Relaxed structures: BaGaTaO5

In BaGaTaO5, one O atom in 20 (site 1 of 3) was replaced by F, P or Cl. All runs used one cell of 32 atoms, in which the atoms and the lattice relaxed.

BaGaTaO5 (C2/c), relaxed in r2SCAN:
{"group": "C2/c", "cell": {"a": 7.081, "b": 9.458, "c": 7.555, "beta": 113.88}, "sites": [["Ba", "4e", 0, 0.3316, 0.25], ["Ga", "4e", 0, 0.3105, 0.75], ["O", "4e", 0, 0.0544, 0.25], ["O", "8f", 0.0888, 0.1967, 0.599], ["O", "8f", 0.2074, 0.4325, 0.9063], ["Ta", "4a", 0, 0, 0]]}

BaGaTaO5 (C2/c), relaxed in r2SCAN+D3(BJ)-ATM:
{"group": "C2/c", "cell": {"a": 7.053, "b": 9.44, "c": 7.536, "beta": 113.69}, "sites": [["Ba", "4e", 0, 0.332, 0.25], ["Ga", "4e", 0, 0.3106, 0.75], ["O", "4e", 0, 0.0549, 0.25], ["O", "8f", 0.0894, 0.1967, 0.599], ["O", "8f", 0.207, 0.4322, 0.9077], ["Ta", "4a", 0, 0, 0]]}

F substituting for O (site 1 of 3) in BaGaTaO5 (C2/c), 1 in 20, relaxed in r2SCAN:
32
Lattice="7.0848 0 -0.005 -0.4125 -4.7421 -6.9886 -0.4125 4.7421 -6.9886" pbc="T T T"
Ta 6.199 -0.037 -13.851
O 5.462 -0.528 -12.216
O 4.381 1.858 -11.18
O 2.896 -0.644 -11.147
Ta 4.674 0.011 -10.444
O 5.012 -1.863 -9.792
O 6.481 0.644 -9.818
Ga 3.912 -2.925 -8.739
Ba 0.37 -1.572 -8.736
O 3.912 0.524 -8.739
Ga 0.37 1.818 -8.736
Ba 3.912 3.155 -8.739
O 4.93 -4.094 -7.696
O 2.813 -1.863 -7.686
O 1.343 0.644 -7.659
O 6.362 2.91 -7.692
Ta 3.151 0.011 -7.033
O -0.087 -2.895 -6.293
O 4.928 -0.644 -6.331
O 3.444 1.858 -6.298
O 1.363 4.108 -6.339
Ba 2.367 -3.166 -5.262
O 2.363 -0.528 -5.262
Ga 5.895 -1.81 -5.242
Ba 5.87 1.576 -5.227
Ga 2.342 2.932 -5.247
O 1.24 1.847 -4.191
O -0.211 -0.634 -4.145
Ta 1.626 -0.037 -3.627
O 1.876 -1.832 -2.797
O 3.308 0.648 -2.794
F 0.782 0.53 -1.748

F substituting for O (site 1 of 3) in BaGaTaO5 (C2/c), 1 in 20, relaxed in PBEsol:
32
Lattice="7.0807 0 -0.0281 -0.3895 -4.7273 -6.9709 -0.3895 4.7273 -6.9709" pbc="T T T"
Ta 6.242 -0.038 -13.839
O 5.506 -0.527 -12.199
O 4.405 1.859 -11.159
O 2.939 -0.62 -11.14
Ta 4.705 0.011 -10.435
O 5.05 -1.865 -9.791
O 6.506 0.617 -9.811
Ga 3.939 -2.919 -8.731
Ba 0.398 -1.576 -8.717
O 3.939 0.524 -8.731
Ga 0.398 1.809 -8.717
Ba 3.939 3.137 -8.731
O 4.952 -4.101 -7.696
O 2.828 -1.865 -7.671
O 1.371 0.617 -7.651
O 6.374 2.89 -7.683
Ta 3.172 0.011 -7.027
O -0.06 -2.877 -6.285
O 4.938 -0.62 -6.323
O 3.472 1.859 -6.304
O 1.386 4.119 -6.332
Ba 2.385 -3.146 -5.263
O 2.371 -0.527 -5.264
Ga 5.909 -1.801 -5.246
Ba 5.882 1.581 -5.228
Ga 2.357 2.926 -5.245
O 1.246 1.851 -4.178
O -0.2 -0.609 -4.132
Ta 1.636 -0.038 -3.623
O 1.893 -1.838 -2.809
O 3.314 0.626 -2.796
F 0.788 0.527 -1.746

F substituting for O (site 1 of 3) in BaGaTaO5 (C2/c), 1 in 20, relaxed in r2SCAN+D3(BJ)-ATM:
32
Lattice="7.0534 0 0.0087 -0.4241 -4.7324 -6.9828 -0.4241 4.7324 -6.9828" pbc="T T T"
Ta 6.145 -0.037 -13.828
O 5.411 -0.532 -12.195
O 4.336 1.855 -11.161
O 2.852 -0.647 -11.118
Ta 4.633 0.011 -10.427
O 4.976 -1.859 -9.775
O 6.444 0.646 -9.81
Ga 3.878 -2.919 -8.723
Ba 0.351 -1.564 -8.727
O 3.878 0.528 -8.723
Ga 0.351 1.811 -8.727
Ba 3.878 3.152 -8.723
O 4.885 -4.082 -7.668
O 2.78 -1.859 -7.672
O 6.315 2.904 -7.674
O 1.312 0.646 -7.636
Ta 3.124 0.011 -7.02
O -0.094 -2.889 -6.29
O 4.904 -0.647 -6.328
O 3.421 1.855 -6.285
O 1.353 4.095 -6.341
Ba 2.345 -3.164 -5.251
O 2.345 -0.532 -5.251
Ga 5.859 -1.805 -5.227
Ba 5.835 1.569 -5.213
Ga 2.321 2.927 -5.236
O 1.221 1.844 -4.182
O -0.226 -0.637 -4.131
Ta 1.611 -0.037 -3.618
O 1.866 -1.828 -2.789
O 3.295 0.651 -2.795
F 0.776 0.533 -1.745

P substituting for O (site 1 of 3) in BaGaTaO5 (C2/c), 1 in 20, spin-polarized, relaxed in r2SCAN:
32
Lattice="7.1394 0.0094 -0.1117 -0.3157 -4.6186 -6.9669 -0.3057 4.8092 -7.0949" pbc="T T T"
Ta 6.36 0.204 -13.96
O 0.691 -0.63 -12.783
O 5.234 -0.258 -12.475
O 4.525 2.095 -11.268
O 2.977 -0.439 -11.084
Ta 4.79 0.2 -10.575
O 5.171 -1.646 -9.991
O 6.583 0.754 -9.986
Ga 4.018 -2.813 -9.049
Ga 0.513 1.944 -8.926
Ba 4.095 3.307 -8.918
O 4.11 0.722 -8.806
Ba 0.289 -1.477 -8.583
O 5.264 -3.822 -8.009
O 2.999 -1.668 -7.965
O 6.572 3.062 -7.971
O 1.48 0.763 -7.842
Ta 3.246 0.138 -7.164
O 5.002 -0.508 -6.4
O 3.431 1.971 -6.331
O -0.111 -2.77 -6.094
Ba 2.499 -3.151 -5.45
O 2.383 -0.53 -5.485
Ba 6 1.734 -5.374
Ga 5.917 -1.649 -5.233
Ga 2.363 2.936 -5.134
O -0.137 -0.493 -4.14
O 1.293 1.832 -4.058
Ta 1.73 -0.042 -3.753
O 3.71 0.659 -3.417
O 1.901 -1.928 -3.024
P 1.91 0.334 -1.249

P substituting for O (site 1 of 3) in BaGaTaO5 (C2/c), 1 in 20, spin-polarized, relaxed in PBEsol:
32
Lattice="7.1082 -0.0157 -0.0962 -0.3133 -4.655 -6.9793 -0.3357 4.7522 -7.0431" pbc="T T T"
Ta 6.313 0.08 -13.929
O 0.705 -0.707 -12.8
O 5.24 -0.367 -12.409
O 2.944 -0.528 -11.065
Ta 4.745 0.111 -10.533
O 5.123 -1.724 -9.926
O 6.533 0.662 -9.931
Ga 3.948 -2.899 -8.999
Ga 0.477 1.868 -8.853
Ba 4.068 3.231 -8.914
O 4.039 0.668 -8.79
Ba 0.293 -1.543 -8.601
O 5.246 -3.912 -8.017
O 2.959 -1.725 -7.905
O 6.5 2.974 -7.902
O 1.431 0.673 -7.778
Ta 3.216 0.087 -7.132
O 4.986 -0.53 -6.397
O 3.411 1.924 -6.319
O -0.103 -2.793 -6.139
Ba 2.452 -3.179 -5.424
O 2.394 -0.572 -5.429
Ga 5.892 -1.702 -5.255
Ba 5.9 1.667 -5.266
Ga 2.344 2.875 -5.111
O 4.794 -2.759 -4.197
O -0.158 -0.531 -4.123
O 1.241 1.799 -4.028
Ta 1.7 -0.079 -3.726
O 3.69 0.647 -3.423
O 1.897 -1.956 -3.009
P 1.961 0.335 -1.232

P substituting for O (site 1 of 3) in BaGaTaO5 (C2/c), 1 in 20, spin-polarized, relaxed in r2SCAN+D3(BJ)-ATM:
32
Lattice="7.1059 0.013 -0.1004 -0.3272 -4.5986 -6.9478 -0.3129 4.8082 -7.0887" pbc="T T T"
Ta 6.309 0.23 -13.926
O 0.659 -0.617 -12.752
O 5.162 -0.237 -12.458
O 4.483 2.11 -11.236
O 2.929 -0.414 -11.035
Ta 4.751 0.215 -10.552
O 5.134 -1.631 -9.98
O 6.547 0.764 -9.974
Ga 3.984 -2.795 -9.035
Ga 0.501 1.948 -8.919
Ba 4.066 3.315 -8.893
O 4.088 0.736 -8.779
Ba 0.262 -1.461 -8.553
O 5.231 -3.789 -7.987
O 2.968 -1.652 -7.951
O 6.53 3.07 -7.955
O 1.454 0.778 -7.817
Ta 3.219 0.149 -7.144
O 4.975 -0.501 -6.385
O 3.41 1.979 -6.31
O -0.116 -2.755 -6.069
O 2.351 -0.526 -5.476
Ba 2.489 -3.139 -5.439
Ba 5.984 1.741 -5.38
Ga 5.879 -1.629 -5.201
Ga 2.344 2.941 -5.112
O -0.152 -0.481 -4.112
O 1.28 1.838 -4.035
Ta 1.718 -0.036 -3.737
O 3.696 0.654 -3.42
O 1.895 -1.919 -3.014
P 1.909 0.339 -1.24

Cl substituting for O (site 1 of 3) in BaGaTaO5 (C2/c), 1 in 20, relaxed in r2SCAN:
32
Lattice="7.1073 -0.0573 -0.2017 -0.1889 -4.8565 -7.2449 -0.2599 4.6224 -7.0874" pbc="T T T"
Ta 6.46 -0.379 -14.14
O 5.89 -0.881 -12.434
O 3.21 -0.956 -11.606
O 4.664 1.584 -11.641
Ta 4.93 -0.206 -10.751
O 5.329 -2.007 -10.022
O 6.598 0.627 -10.04
Ba 1.088 -1.342 -9.782
Ba 4.263 2.923 -9.159
O 3.977 0.315 -9.147
Ga 4.208 -3.125 -9.035
Ga 0.547 1.795 -8.759
O 3.028 -2.012 -8.086
O 1.548 0.495 -7.885
O 4.949 -4.356 -7.81
O 6.519 2.708 -7.832
Ta 3.345 -0.14 -7.35
O 3.652 1.738 -6.656
O 5.07 -0.799 -6.623
O 1.427 3.994 -6.422
O 0.053 -3.113 -6.345
Ba 2.66 -3.315 -5.826
Ga 6.073 -2.008 -5.63
Ga 2.521 2.749 -5.588
O 2.641 -0.701 -5.502
Ba 5.816 1.351 -5.155
O 1.401 1.653 -4.57
O 0.023 -0.8 -4.43
Ta 1.823 -0.184 -3.915
O 3.501 0.598 -3.032
O 1.946 -1.819 -2.797
Cl 0.519 0.743 -1.92

Cl substituting for O (site 1 of 3) in BaGaTaO5 (C2/c), 1 in 20, relaxed in PBEsol:
32
Lattice="7.0903 -0.046 -0.2138 -0.182 -4.803 -7.1978 -0.24 4.6702 -7.1078" pbc="T T T"
Ta 6.469 -0.256 -14.131
O 5.839 -0.779 -12.449
O 3.195 -0.836 -11.552
O 4.632 1.679 -11.595
Ta 4.932 -0.121 -10.744
O 5.359 -1.943 -10.058
O 6.613 0.687 -10.081
Ba 1.099 -1.266 -9.772
Ga 4.234 -3.052 -9.058
O 4.042 0.38 -9.098
Ba 4.23 2.986 -9.135
Ga 0.569 1.869 -8.79
O 3.041 -1.941 -8.103
O 1.57 0.559 -7.911
O 6.507 2.789 -7.886
O 4.965 -4.279 -7.816
Ta 3.344 -0.094 -7.334
O 5.04 -0.749 -6.556
O 3.668 1.771 -6.638
O 1.43 4.032 -6.416
O 0.069 -3.068 -6.243
Ba 2.693 -3.285 -5.87
Ga 2.52 2.78 -5.576
Ga 6.048 -1.959 -5.549
O 2.551 -0.692 -5.544
Ba 5.85 1.412 -5.213
O 1.397 1.682 -4.553
O -0.017 -0.727 -4.332
Ta 1.82 -0.164 -3.909
O 3.518 0.584 -3.081
O 1.957 -1.805 -2.812
Cl 0.656 0.794 -1.843

Cl substituting for O (site 1 of 3) in BaGaTaO5 (C2/c), 1 in 20, relaxed in r2SCAN+D3(BJ)-ATM:
32
Lattice="7.0389 -0.0898 -0.1338 -0.235 -4.9563 -7.2501 -0.3424 4.4275 -6.8977" pbc="T T T"
Ta 6.293 -0.725 -13.959
O 5.858 -1.151 -12.2
O 3.106 -1.185 -11.465
Ta 4.796 -0.443 -10.598
O 5.138 -2.208 -9.777
O 6.496 0.347 -9.842
Ba 0.831 -1.788 -9.294
O 3.767 0.149 -9.066
Ba 4.173 2.715 -8.991
Ga 4.025 -3.307 -8.754
Ga 0.455 1.506 -8.543
O 4.804 -4.599 -7.653
O 2.936 -2.197 -7.735
O 1.427 0.224 -7.638
O 6.409 2.397 -7.498
Ta 3.289 -0.272 -7.209
O 0.003 -3.148 -6.698
O 5.132 -0.807 -6.735
O 3.537 1.648 -6.572
O 1.419 3.956 -6.38
Ga 6.019 -2.104 -5.778
Ga 2.462 2.71 -5.487
Ba 2.313 -3.315 -5.344
O 2.925 -0.718 -5.245
Ba 5.695 1.185 -5.039
O 0.207 -0.996 -4.692
O 4.913 -3.103 -4.649
O 1.336 1.598 -4.482
Ta 1.81 -0.21 -3.843
O 1.917 -1.87 -2.736
O 3.272 0.617 -2.737
Cl 0.01 0.398 -2.189
